Relaxed structures: Pd2Ge

In Pd2Ge, one Ge atom in 8 was replaced by Zn, Ga or Bi. All runs used one cell of 24 atoms, in which the atoms and the lattice relaxed.

Pd2Ge (I4/mmm), relaxed in HSE06:
{"group": "I4/mmm", "cell": {"a": 3.986, "c": 6.185}, "sites": [["Ge", "2a", 0, 0, 0], ["Pd", "4d", 0, 0.5, 0.25]]}

Pd2Ge (I4/mmm), relaxed in HISS:
{"group": "I4/mmm", "cell": {"a": 3.978, "c": 6.162}, "sites": [["Ge", "2a", 0, 0, 0], ["Pd", "4d", 0, 0.5, 0.25]]}

Zn substituting for Ge in Pd2Ge (I4/mmm), 1 in 8, relaxed in r2SCAN:
{"group": "I4/mmm", "cell": {"a": 8.22, "c": 11.614}, "sites": [["Ge", "2b", 0, 0, 0.5], ["Ge", "4c", 0, 0.5, 0], ["Ge", "8f", 0.25, 0.25, 0.25], ["Pd", "16n", 0, 0.249, 0.3755], ["Pd", "16n", 0, 0.2528, 0.1264], ["Zn", "2a", 0, 0, 0]]}

Zn substituting for Ge in Pd2Ge (I4/mmm), 1 in 8, relaxed in PBEsol:
{"group": "I4/mmm", "cell": {"a": 8.166, "c": 11.545}, "sites": [["Ge", "2b", 0, 0, 0.5], ["Ge", "4c", 0, 0.5, 0], ["Ge", "8f", 0.25, 0.25, 0.25], ["Pd", "16n", 0, 0.2491, 0.3754], ["Pd", "16n", 0, 0.2526, 0.1263], ["Zn", "2a", 0, 0, 0]]}

Ga substituting for Ge in Pd2Ge (I4/mmm), 1 in 8, relaxed in r2SCAN:
{"group": "I4/mmm", "cell": {"a": 8.306, "c": 11.405}, "sites": [["Ga", "2a", 0, 0, 0], ["Ge", "2b", 0, 0, 0.5], ["Ge", "4c", 0, 0.5, 0], ["Ge", "8f", 0.25, 0.25, 0.25], ["Pd", "16n", 0, 0.2496, 0.3752], ["Pd", "16n", 0, 0.2515, 0.1256]]}

Ga substituting for Ge in Pd2Ge (I4/mmm), 1 in 8, relaxed in PBEsol:
{"group": "I4/mmm", "cell": {"a": 8.243, "c": 11.362}, "sites": [["Ga", "2a", 0, 0, 0], ["Ge", "2b", 0, 0, 0.5], ["Ge", "4c", 0, 0.5, 0], ["Ge", "8f", 0.25, 0.25, 0.25], ["Pd", "16n", 0, 0.2496, 0.3752], ["Pd", "16n", 0, 0.2515, 0.1256]]}

Ga substituting for Ge in Pd2Ge (I4/mmm), 1 in 8, relaxed in HSE06:
{"group": "I4/mmm", "cell": {"a": 8.288, "c": 11.419}, "sites": [["Ga", "2a", 0, 0, 0], ["Ge", "2b", 0, 0, 0.5], ["Ge", "4c", 0, 0.5, 0], ["Ge", "8f", 0.25, 0.25, 0.25], ["Pd", "16n", 0, 0.2494, 0.3754], ["Pd", "16n", 0, 0.2521, 0.1258]]}

Ga substituting for Ge in Pd2Ge (I4/mmm), 1 in 8, relaxed in HISS:
{"group": "I4/mmm", "cell": {"a": 8.268, "c": 11.386}, "sites": [["Ga", "2a", 0, 0, 0], ["Ge", "2b", 0, 0, 0.5], ["Ge", "4c", 0, 0.5, 0], ["Ge", "8f", 0.25, 0.25, 0.25], ["Pd", "16n", 0, 0.2493, 0.3754], ["Pd", "16n", 0, 0.2523, 0.1259]]}

Bi substituting for Ge in Pd2Ge (I4/mmm), 1 in 8, relaxed in r2SCAN:
{"group": "I4/mmm", "cell": {"a": 8.033, "c": 12.671}, "sites": [["Bi", "2a", 0, 0, 0], ["Ge", "2b", 0, 0, 0.5], ["Ge", "4c", 0, 0.5, 0], ["Ge", "8f", 0.25, 0.25, 0.25], ["Pd", "16n", 0, 0.2477, 0.3775], ["Pd", "16n", 0, 0.2619, 0.1367]]}

Bi substituting for Ge in Pd2Ge (I4/mmm), 1 in 8, relaxed in PBEsol:
{"group": "I4/mmm", "cell": {"a": 7.969, "c": 12.629}, "sites": [["Bi", "2a", 0, 0, 0], ["Ge", "2b", 0, 0, 0.5], ["Ge", "4c", 0, 0.5, 0], ["Ge", "8f", 0.25, 0.25, 0.25], ["Pd", "16n", 0, 0.2478, 0.3773], ["Pd", "16n", 0, 0.2615, 0.1364]]}

Bi substituting for Ge in Pd2Ge (I4/mmm), 1 in 8, relaxed in HSE06:
{"group": "I4/mmm", "cell": {"a": 8.006, "c": 12.702}, "sites": [["Bi", "2a", 0, 0, 0], ["Ge", "2b", 0, 0, 0.5], ["Ge", "4c", 0, 0.5, 0], ["Ge", "8f", 0.25, 0.25, 0.25], ["Pd", "16n", 0, 0.2478, 0.3778], ["Pd", "16n", 0, 0.2609, 0.1369]]}

Bi substituting for Ge in Pd2Ge (I4/mmm), 1 in 8, relaxed in HISS:
{"group": "I4/mmm", "cell": {"a": 7.989, "c": 12.655}, "sites": [["Bi", "2a", 0, 0, 0], ["Ge", "2b", 0, 0, 0.5], ["Ge", "4c", 0, 0.5, 0], ["Ge", "8f", 0.25, 0.25, 0.25], ["Pd", "16n", 0, 0.2479, 0.3779], ["Pd", "16n", 0, 0.2606, 0.1371]]}
